Computed properties of CdPb3Ga4O10 (P1)

This crystal was modelled from Ca2Ga2O5 (Ima2) by replacing 75% of the Ca by Pb in an ordered pattern, then replacing Ca by Cd.

We optimised the atoms and lattice with plane-wave PBEsol in our DFT code. We then ran G0W0@r2SCAN (VASP) on the result.

Computing times, on virtual CPUs of a shared AMD EPYC server
Method | k-points | One run
PBEsol (our DFT code) | 4×4×3 | 96 s on 1 CPU
r2SCAN (our DFT code) | 4×4×3 | 73 s on 1 CPU
MS-B86bl (VASP) | 4×4×3 | not given
CAM-B3LYP (VASP) | 2×2×2 | not given
HSE06 (VASP) | 2×2×2 | not given
G0W0@r2SCAN (VASP) | 2×2×2 | not given
G0W0+BSE (VASP) | 5×5×4 | not given
One run is the wall time to compute the 18-atom cell from scratch, at fixed geometry with those k-points, plus any analysis of its bands, orbitals and charges, which differs between methods. The time of a method with +BSE in its name includes its semilocal bands and screening, but not the run whose gap it borrows.

An atom moved by 0.9 Å as the cell relaxed, so its bonds may not be those that it was built with. The G0W0@r2SCAN gap is rough, as its basis and k-mesh aren't fully converged. Spin-orbit coupling is left out of the properties listed below, though the crystal holds Pb.

The crystal is triclinic (P1). Its primitive cell in extended XYZ format, in Å:
18
Lattice="-0.041 0.0839 5.4697 0.1168 6.093 0.0883 -8.0122 2.9385 2.8322" pbc="T T T"
O -4.153 7.143 4.81
O -3.634 2.299 2.035
O -0.331 3.767 1.279
O -0.111 0.862 1.17
O -0.154 1.903 3.919
O -7.898 7.924 6.835
O -5.266 3.839 5.212
O -2.182 5.835 2.833
O -2.316 3.134 5.011
O -5.199 5.697 2.443
Pb -5.78 3.529 3.008
Pb -1.59 5.438 5.6
Pb -6.183 6.102 5.78
Cd -1.759 3.518 2.91
Ga -0.474 0.341 2.922
Ga -0.657 2.439 5.627
Ga -3.798 6.73 3.032
Ga -3.981 2.62 5.654

Property | Method and value
Band gap (eV) | PBEsol gives 2.11, G0W0@r2SCAN gives 3.73
Formation energy (eV/atom) | PBEsol gives −1.478
Volume per atom (Å³) | PBEsol gives 14.90
Mean static permittivity | PBEsol gives 20.0

In PBEsol the gap is indirect; the valence edge is mainly O p and Pb s. CAM-B3LYP typically makes a semiconductor's gap 2.5 eV too wide. The hybrid CAM-B3LYP in the program VASP disagrees on the band gap, giving 6.26 eV. The machine-learned potential SevenNet-0 disagrees on the volume per atom, giving 16.54 Å³. Excitons were added by the Bethe-Salpeter equation (G0W0+BSE, in VASP), on r2SCAN bands moved rigidly to the gap of G0W0@r2SCAN. In tests, such excitons' binding energies lay 10 to 90% above those of published calculations. The ions are held still. In a polar crystal their screening weakens the real binding, at times severalfold if it is well under 1 eV. The equation's k-mesh and limited bands can put its refractive index 5% off, or 10% near the absorption edge. Too narrow a borrowed gap puts the excitons too low by as much, and an index too high. In G0W0+BSE, the lowest direct exciton's binding energy is 0.53 eV, the lowest bright exciton's energy is 3.47 eV and the mean refractive index at 589 nm is 2.24. The binding energy counts from the smallest direct gap, and that exciton is bright.

At 0 K, PBEsol finds no imaginary vibration at the zone centre.